Computed properties of Ti3CrN4 (R-3m)

The starting structure is that of TiN (Fm-3m), with 1/4 of the Ti replaced by Cr in one ordered arrangement.

How was it computed?
PBEsol: plane-wave DFT (VASP), gave the structure
SevenNet-0: machine-learned potential, relaxed for itself

Computing times, on virtual CPUs of a shared AMD EPYC server
Method | k-points | One run
PBEsol (VASP) | 14×14×14 | not given
r2SCAN (VASP) | 14×14×14 | not given
rMS-RPBEl (VASP) | 14×14×14 | not given
HSE06 (VASP) | 8×8×8 | not given
SevenNet-0 | n/a | under 1 s on 1 CPU
PBEsol+DMFT (w2dynamics) | 14×14×14 | 27 min on 8 CPUs
One run is the wall time to compute the 8-atom cell from scratch, at fixed geometry with those k-points, plus any analysis of its bands, orbitals and charges, which differs between methods. DMFT's k-points and times are for primitive cells, which can have fewer atoms, and one run covers its bands and all the iterations of its loop.

The density of states is a broadened average over interpolated bands, and can be 20% or more from the value at the Fermi level itself. The spins were started parallel, and another order may lie lower.

Where are the atoms?
Trigonal, R-3m (No. 166, hexagonal axes), with a = 2.974 Å, c = 28.418 Å
N 6c (0, 0, 0.3762), 6c (0, 0, 0.1276)
Ti 3a (0, 0, 0), 6c (0, 0, 0.2479)
Cr 3b (0, 0, 1/2)

What does the calculation predict?
Property | PBEsol | SevenNet-0
Formation energy (eV/atom) | −1.607 | −1.398
Spin moment per atom (μB) | 0.25 | n/a
Volume per atom (Å³) | 9.07 | 9.62
Bulk modulus (GPa) | n/a | 279
Density of states at E_F (states/eV per atom) | 0.38 | n/a

It has no band gap in PBEsol, and the states at the Fermi level are mainly Ti d and Cr d. Dynamical mean-field theory (PBEsol+DMFT in w2dynamics; U = 5.7 eV and J = 0.7 eV on Cr d; U = 4.6 eV and J = 0.57 eV on Ti d; a static U of 6 eV on N p) describes the paramagnet at 600 K. Such results depend on U and J, and some true Mott insulators stay metals. The paramagnet is a bad metal, in which d electrons of Cr scatter too strongly to form quasiparticles, so it has no mass enhancement. It has unscreened d moments of up to 1.8 μB.

What is known of its stability?
At 0 K, SevenNet-0 finds no imaginary vibration in a supercell of 32 atoms.